Crystal record: HfSi5N8 (Pm)

This crystal was derived from GeSi5N8 (Pm; itself made from Si3N4 by substitution) by replacing Ge by Hf.

How was it computed?
We optimised the atoms and lattice with plane-wave PBE, keeping the symmetry. We then ran the hybrid HSE06 on the result. For comparison we relaxed it with the machine-learned potential PET-OMat-S.

Computing times, on virtual CPUs of a shared Intel Xeon (Granite Rapids) server
Method | k-points | One run
PBE | 4×9×4 | 2 min on 1 CPU
r2SCAN | 4×9×4 | 93 s on 1 CPU
HSE06 | 2×5×2 | 2.3 min on 1 CPU
PET-OMat-S | n/a | under 1 s on 1 CPU
One run is the wall time to compute the 14-atom cell from scratch, at fixed geometry with those k-points, plus any analysis of its bands, orbitals and charges, which differs between methods.

In PBE, the valence edge lies off the points of symmetry and was only roughly located, which at times puts the hole mass 10% or more off.

Where are the atoms?
The crystal is monoclinic (Pm). Its primitive cell in extended XYZ format, in Å:
14
Lattice="7.8303 0 -0.1006 0 3.005 0 -4.0028 0 6.98" pbc="T T T"
N -0.067 0 4.648
N 3.714 1.503 2.392
N 4.88 0 4.619
N -1.48 1.503 6.752
N 2.411 1.503 4.759
N 1.347 0 1.988
N -0.922 1.503 2.461
N 1.437 0 6.885
Si -1.473 0 5.737
Si 2.19 1.503 1.565
Si 4.032 1.503 4.102
Si -0.168 0 2.895
Si 1.585 0 5.196
Hf 5.304 1.503 1.135

What does the calculation predict?
Property | Method and value
Band gap (eV) | PBE gives 2.87, HSE06 gives 4.16
Formation energy (eV/atom) | PBE gives −1.009, PET-OMat-S gives −1.111
Volume per atom (Å³) | PBE gives 11.65, PET-OMat-S gives 11.63
Harmonic-mean electron mass (m_e) | PBE gives 0.917
Harmonic-mean hole mass (m_e) | PBE gives 1.19

In PBE the gap is indirect; the valence edge is mainly N p. The tight-binding model GFN1-xTB disagrees on the harmonic-mean hole mass, giving 2.49 m_e.

What is known of its stability?
At 0 K, PET-OMat-S finds it unstable against strain.